Magnetic moments of CdCo2GeO5 (P4/nmm)

The starting structure is that of Cd3SiO5 (P4/nmm), with the Cd on one of its sites replaced by Co, and Si replaced by Ge.

Method
VASP relaxed the atoms and the lattice in PBE+U, with PBE PAW potentials (O, Co, Ge_d, Cd), a 520 eV cutoff, Gaussian smearing of 0.05 eV, U = 3.32 eV on Co d and 4×4×5 k-points along the computed cell's own vectors. r2SCAN was run once at that geometry, with no U, from the same starting spins. The spins are collinear and spin–orbit coupling is left out, so no moment has an orbital part. An atom's moment is the part within a sphere round it, so the atoms' moments needn't add up to the cell's. In a test, such moments on V to Ni lay typically 0.2 to 0.4 μB from measured ordered moments. In a test, a search of spin orders like the one below ended with antiparallel spins for three in four known antiferromagnets, and with parallel ones for seven in eight ferromagnets.

Computing times, on virtual CPUs of a shared Intel Xeon server
Method | k-points | Work | Runs | Total CPU time
PBE+U (VASP) | 4×4×5 | 1 cell of 18 atoms, relaxed | 6 | 11 h
r2SCAN (VASP) | 4×4×5 | 1 cell of 18 atoms, fixed geometry | 1 | 78 min
A total includes any relaxation, mostly from another method's geometry, and further runs for band edges, spin states, other properties or references, whose cells and meshes can differ.

A machine-learned potential finds that the relaxed structure, once disturbed, distorts and gains about 28 meV per atom or more. The PBE+U formation energy is against the pure elements, each relaxed by the same method but with no U on Co. It includes the fitted corrections of Wang et al. (2021) that the Materials Project uses: −0.687 eV for each O and −1.638 eV for each Co. In a test on known compounds, such values lay typically 0.05 eV per atom from measured enthalpies, and over 0.18 in one case of ten. It doesn't show whether the crystal is stable against other compounds.

Results
Net spin moment of the 18-atom cell: PBE+U gives 0.00 μB, r2SCAN gives 0.00 μB
Formation energy: PBE+U gives −1.495 eV/atom
Volume: PBE+U gives 12.34 Å³ per atom

In PBE+U the state given has antiparallel spins that cancel, and a gap at the computed k-points. Its spins started with sizes of 4 μB on Co. The crystal was first relaxed from a start with parallel spins, and two other patterns of signs were then tried at that geometry. The lower lay 21 meV per atom of Co below the first state, so it was relaxed in its turn and is the one given. The first had parallel spins, with a net moment of 12.00 μB for this cell. An order that wasn't tried may lie lower. The relaxation kept the symmetry of the atoms and their starting spins. Any distortions of under 0.02 Å were then averaged out.

Structure
The crystal is tetragonal (P4/nmm). Its 18-atom cell in extended XYZ format, in Å:
18
Lattice="6.7592 0 0 0 6.7592 0 0 0 4.8634" pbc="T T T"
O 0 3.38 1.904
O 3.38 0 2.96
O 2.047 3.38 3.686
O 4.712 3.38 3.686
O 0 1.333 3.686
O 0 5.426 3.686
O 3.38 2.047 1.178
O 1.333 0 1.178
O 3.38 4.712 1.178
O 5.426 0 1.178
Co 1.69 1.69 2.432
Co 1.69 5.069 2.432
Co 5.069 1.69 2.432
Co 5.069 5.069 2.432
Ge 0 0 0
Ge 3.38 3.38 0
Cd 0 3.38 4.663
Cd 3.38 0 0.2

Spin moments in μB, in the same order of atoms:
PBE+U: 0.00 0.00 0.04 −0.04 0.00 0.00 0.00 0.04 0.00 −0.04 2.73 2.73 −2.73 −2.73 0.00 0.00 0.00 0.00
r2SCAN: 0.00 0.00 0.06 −0.06 0.00 0.00 0.00 0.06 0.00 −0.06 2.69 2.69 −2.69 −2.69 0.00 0.00 0.00 0.00